Relaxed structures: SrCaGa2

Films of SrCaGa2 were cut with (010) or (110) faces. Each has the bulk's composition, and bare surfaces. Indices refer to the conventional cell of the ordered crystal (Amm2). The in-plane lattice was held at the bulk's, and all atoms relaxed.

The (010) surface of SrCaGa2 (Amm2), 8.5 Å film, relaxed in PBEsol:
16
Lattice="12.0003 0 0 0 4.4274 0 0 0 19.351" pbc="T T F"
Sr 5.78 0 6.426
Ca 9.783 2.214 6.62
Ga 2.443 0 6.841
Ga 1.139 2.214 6.795
Ga 8.605 0 8.344
Ga 7.094 2.214 8.274
Ca 3.435 2.214 8.781
Sr 0.015 0 8.861
Sr 6.015 0 10.49
Ca 9.435 2.214 10.57
Ga 2.605 0 11.007
Ga 1.094 2.214 11.077
Ga 8.443 0 12.51
Ga 7.14 2.214 12.556
Ca 3.783 2.214 12.731
Sr 11.78 0 12.925

The (110) surface of SrCaGa2 (Amm2), 9.1 Å film, relaxed in PBEsol:
24
Lattice="6.0317 0 0 0 12.0003 0 0 0 20.6088" pbc="T T F"
Sr 1.991 6.077 6.47
Ca 5.012 3.62 6.7
Ga 2.066 2.795 6.981
Ga 5.061 6.915 6.984
Sr 3.277 11.939 7.696
Ga 0.312 1.148 7.962
Ca 0.274 9.432 8.04
Ga 3.312 8.511 8.061
Ga 4.27 2.542 9.416
Ga 1.327 6.966 9.527
Ca 1.322 3.596 9.751
Sr 4.363 5.903 9.793
Sr 5.839 11.903 10.816
Ca 2.849 9.597 10.858
Ga 2.844 0.966 11.082
Ga 5.933 8.542 11.193
Ga 0.859 2.511 12.547
Ca 3.897 3.432 12.569
Ga 3.859 7.148 12.647
Sr 0.894 5.939 12.913
Ga 5.141 0.914 13.625
Ga 2.105 8.795 13.627
Ca 5.191 9.62 13.909
Sr 2.18 0.077 14.139
